Relaxed structures: Sc4Ge2Sb

In Sc4Ge2Sb, one Ge atom in 8 was replaced by Al or Si. All runs used one cell of 28 atoms, in which the atoms and the lattice relaxed.

Sc4Ge2Sb (I-42d), relaxed in HSE03:
{"group": "I-42d", "cell": {"a": 8.458, "c": 8.301}, "sites": [["Ge", "8d", 0.1322, 0.75, 0.625], ["Sb", "4a", 0, 0, 0], ["Sc", "16e", 0.0721, 0.672, 0.9353]]}

Al substituting for Ge in Sc4Ge2Sb (I-42d), 1 in 8, relaxed in r2SCAN:
28
Lattice="-0.013 0 -8.3388 0 8.4532 0 8.4879 0 0.0131" pbc="T T T"
Sb -0.006 0.02 -8.337
Sc 2.78 0.58 -7.779
Sc 5.706 7.855 -7.788
Ge 5.335 2.116 -7.288
Ge 3.125 6.325 -7.289
Sc 5.703 4.837 -6.791
Sc 2.79 3.603 -6.733
Sb -0.008 4.226 -6.277
Sc 7.875 1.454 -5.692
Sc 0.601 6.99 -5.705
Ge 2.114 1.095 -5.208
Ge 6.358 7.346 -5.202
Sc 4.841 1.454 -4.712
Sc 3.627 6.99 -4.712
Sb 4.236 4.226 -4.14
Sc 1.437 3.603 -3.684
Sc 7.013 4.837 -3.613
Ge 7.381 2.116 -3.116
Ge 1.103 6.325 -3.128
Sc 1.447 0.58 -2.638
Sc 7.01 7.855 -2.616
Sb 4.233 0.02 -2.08
Sc 4.903 2.781 -1.552
Sc 3.641 5.709 -1.543
Al 2.12 3.105 -1.039
Ge 6.364 5.356 -1.033
Sc 7.826 2.781 -0.513
Sc 0.6 5.709 -0.535

Al substituting for Ge in Sc4Ge2Sb (I-42d), 1 in 8, relaxed in PBEsol:
28
Lattice="-0.0111 0 -8.2573 0 8.3576 0 8.387 0 0.0113" pbc="T T T"
Sc 2.753 0.568 -7.712
Sc 5.641 7.759 -7.728
Ge 5.267 2.091 -7.218
Ge 3.085 6.246 -7.219
Sc 5.631 4.789 -6.712
Sc 2.758 3.551 -6.649
Sb -0.008 4.179 -6.219
Sc 7.775 1.437 -5.653
Sc 0.603 6.911 -5.663
Ge 2.09 1.081 -5.158
Ge 6.283 7.262 -5.152
Sc 4.791 1.437 -4.652
Sc 3.577 6.911 -4.653
Sb 4.188 4.179 -4.097
Sc 1.422 3.551 -3.667
Sc 6.935 4.789 -3.593
Ge 7.299 2.091 -3.087
Ge 1.095 6.246 -3.097
Sc 1.427 0.568 -2.604
Sc 6.926 7.759 -2.577
Sb 4.182 0.028 -2.059
Sc 4.859 2.756 -1.551
Sc 3.594 5.653 -1.543
Al 2.095 3.069 -1.029
Ge 6.289 5.299 -1.024
Sc 7.719 2.756 -0.497
Sc 0.597 5.653 -0.515
Sb 0.009 0.028 0.001

Al substituting for Ge in Sc4Ge2Sb (I-42d), 1 in 8, relaxed in HSE03:
28
Lattice="-0.0126 0 -8.332 0 8.4546 0 8.4897 0 0.0127" pbc="T T T"
Sb -0.006 0.021 -8.33
Sc 2.782 0.581 -7.775
Sc 5.706 7.854 -7.784
Ge 5.345 2.115 -7.282
Ge 3.119 6.326 -7.284
Sc 5.705 4.839 -6.782
Sc 2.792 3.598 -6.729
Sb -0.007 4.227 -6.27
Sc 7.874 1.454 -5.689
Sc 0.603 6.992 -5.702
Ge 2.115 1.102 -5.204
Ge 6.359 7.34 -5.198
Sc 4.845 1.454 -4.706
Sc 3.626 6.992 -4.706
Sb 4.236 4.227 -4.139
Sc 1.437 3.598 -3.68
Sc 7.013 4.839 -3.614
Ge 7.373 2.115 -3.114
Ge 1.11 6.326 -3.125
Sc 1.448 0.581 -2.633
Sc 7.013 7.854 -2.611
Sb 4.235 0.021 -2.079
Sc 4.901 2.784 -1.553
Sc 3.639 5.711 -1.545
Al 2.121 3.101 -1.038
Ge 6.366 5.363 -1.032
Sc 7.83 2.784 -0.511
Sc 0.602 5.711 -0.531

Al substituting for Ge in Sc4Ge2Sb (I-42d), 1 in 8, relaxed in HSE06:
28
Lattice="-0.0121 0 -8.3222 0 8.451 0 8.4855 0 0.0122" pbc="T T T"
Sb -0.006 0.02 -8.319
Sc 2.782 0.58 -7.764
Sc 5.701 7.851 -7.773
Ge 5.347 2.115 -7.274
Ge 3.116 6.323 -7.276
Sc 5.702 4.835 -6.777
Sc 2.792 3.598 -6.724
Sb -0.007 4.225 -6.261
Sc 7.872 1.452 -5.68
Sc 0.602 6.991 -5.693
Ge 2.114 1.104 -5.198
Ge 6.357 7.335 -5.192
Sc 4.841 1.452 -4.704
Sc 3.626 6.991 -4.704
Sb 4.234 4.225 -4.136
Sc 1.435 3.598 -3.673
Sc 7.011 4.835 -3.607
Ge 7.366 2.115 -3.11
Ge 1.112 6.323 -3.12
Sc 1.446 0.58 -2.633
Sc 7.012 7.851 -2.611
Sb 4.234 0.02 -2.077
Sc 4.897 2.784 -1.55
Sc 3.638 5.707 -1.542
Al 2.12 3.097 -1.037
Ge 6.363 5.364 -1.031
Sc 7.828 2.784 -0.513
Sc 0.602 5.707 -0.532

Si substituting for Ge in Sc4Ge2Sb (I-42d), 1 in 8, relaxed in r2SCAN:
28
Lattice="0.0022 0 -8.3033 0 8.453 0 8.4482 0 -0.0022" pbc="T T T"
Sc 2.769 0.626 -7.771
Sc 5.678 7.843 -7.766
Ge 5.339 2.112 -7.266
Ge 3.115 6.347 -7.266
Sc 2.77 3.621 -6.782
Sc 5.679 4.833 -6.771
Sb 0.003 4.225 -6.225
Sc 7.842 1.454 -5.692
Sc 0.61 6.997 -5.692
Ge 2.113 1.113 -5.19
Ge 6.337 7.34 -5.191
Sc 4.833 1.454 -4.69
Sc 3.617 6.997 -4.689
Sb 4.224 4.225 -4.155
Sc 1.457 3.621 -3.598
Sc 6.996 4.833 -3.612
Ge 7.336 2.112 -3.117
Ge 1.112 6.347 -3.115
Sc 1.457 0.626 -2.609
Sc 6.997 7.843 -2.617
Sb 4.225 8.447 -2.076
Sc 4.816 2.771 -1.533
Sc 3.612 5.666 -1.534
Si 2.112 3.121 -1.038
Ge 6.336 5.336 -1.04
Sc 7.857 2.771 -0.547
Sc 0.613 5.666 -0.543
Sb 0 8.447 -0.001

Si substituting for Ge in Sc4Ge2Sb (I-42d), 1 in 8, relaxed in PBEsol:
28
Lattice="0.0023 0 -8.2247 0 8.3529 0 8.3479 0 -0.0023" pbc="T T T"
Sc 2.737 0.627 -7.712
Sc 5.61 7.744 -7.705
Ge 5.277 2.088 -7.199
Ge 3.077 6.272 -7.198
Sc 2.737 3.571 -6.705
Sc 5.613 4.784 -6.692
Sb 0.003 4.174 -6.165
Sc 7.742 1.436 -5.651
Sc 0.609 6.915 -5.65
Ge 2.088 1.101 -5.141
Ge 6.262 7.253 -5.142
Sc 4.783 1.436 -4.633
Sc 3.568 6.915 -4.632
Sb 4.173 4.174 -4.117
Sc 1.439 3.571 -3.577
Sc 6.912 4.784 -3.593
Ge 7.248 2.088 -3.086
Ge 1.1 6.272 -3.084
Sc 1.44 0.627 -2.57
Sc 6.915 7.744 -2.579
Sb 4.175 8.346 -2.057
Sc 4.766 2.738 -1.534
Sc 3.561 5.598 -1.534
Si 2.087 3.083 -1.029
Ge 6.261 5.273 -1.03
Sc 7.756 2.738 -0.526
Sc 0.614 5.598 -0.523
Sb 0 8.346 0

Si substituting for Ge in Sc4Ge2Sb (I-42d), 1 in 8, relaxed in HSE03:
28
Lattice="0.0031 0 -8.2936 0 8.4555 0 8.4457 0 -0.0032" pbc="T T T"
Sc 2.77 0.631 -7.766
Sc 5.676 7.843 -7.76
Ge 5.346 2.112 -7.258
Ge 3.108 6.351 -7.258
Sc 2.77 3.622 -6.776
Sc 5.678 4.836 -6.761
Sb 0.004 4.225 -6.217
Sc 7.839 1.454 -5.689
Sc 0.612 6.999 -5.688
Ge 2.113 1.121 -5.184
Ge 6.336 7.335 -5.186
Sc 4.834 1.454 -4.682
Sc 3.615 6.999 -4.68
Sb 4.223 4.225 -4.152
Sc 1.457 3.622 -3.593
Sc 6.995 4.836 -3.611
Ge 7.326 2.112 -3.114
Ge 1.119 6.351 -3.111
Sc 1.457 0.631 -2.602
Sc 6.997 7.843 -2.612
Sb 4.223 8.448 -2.074
Sc 4.813 2.772 -1.533
Sc 3.609 5.665 -1.535
Si 2.112 3.114 -1.037
Ge 6.335 5.345 -1.039
Sc 7.857 2.772 -0.545
Sc 0.614 5.665 -0.54
Sb 0 8.448 -0.001

Si substituting for Ge in Sc4Ge2Sb (I-42d), 1 in 8, relaxed in HSE06:
28
Lattice="0.0032 0 -8.2824 0 8.4524 0 8.4422 0 -0.0033" pbc="T T T"
Sc 2.771 0.63 -7.753
Sc 5.672 7.841 -7.747
Ge 5.348 2.11 -7.248
Ge 3.103 6.35 -7.248
Sc 2.771 3.622 -6.77
Sc 5.673 4.832 -6.755
Sb 0.004 4.224 -6.209
Sc 7.836 1.452 -5.68
Sc 0.611 6.998 -5.679
Ge 2.113 1.124 -5.177
Ge 6.334 7.329 -5.179
Sc 4.831 1.452 -4.678
Sc 3.614 6.998 -4.676
Sb 4.221 4.224 -4.146
Sc 1.454 3.622 -3.585
Sc 6.994 4.832 -3.602
Ge 7.319 2.11 -3.11
Ge 1.122 6.35 -3.107
Sc 1.455 0.63 -2.601
Sc 6.995 7.841 -2.611
Sb 4.221 8.445 -2.071
Sc 4.809 2.774 -1.527
Sc 3.61 5.66 -1.529
Si 2.111 3.11 -1.036
Ge 6.332 5.346 -1.038
Sc 7.855 2.774 -0.548
Sc 0.612 5.66 -0.543
Sb 0 8.445 -0.001
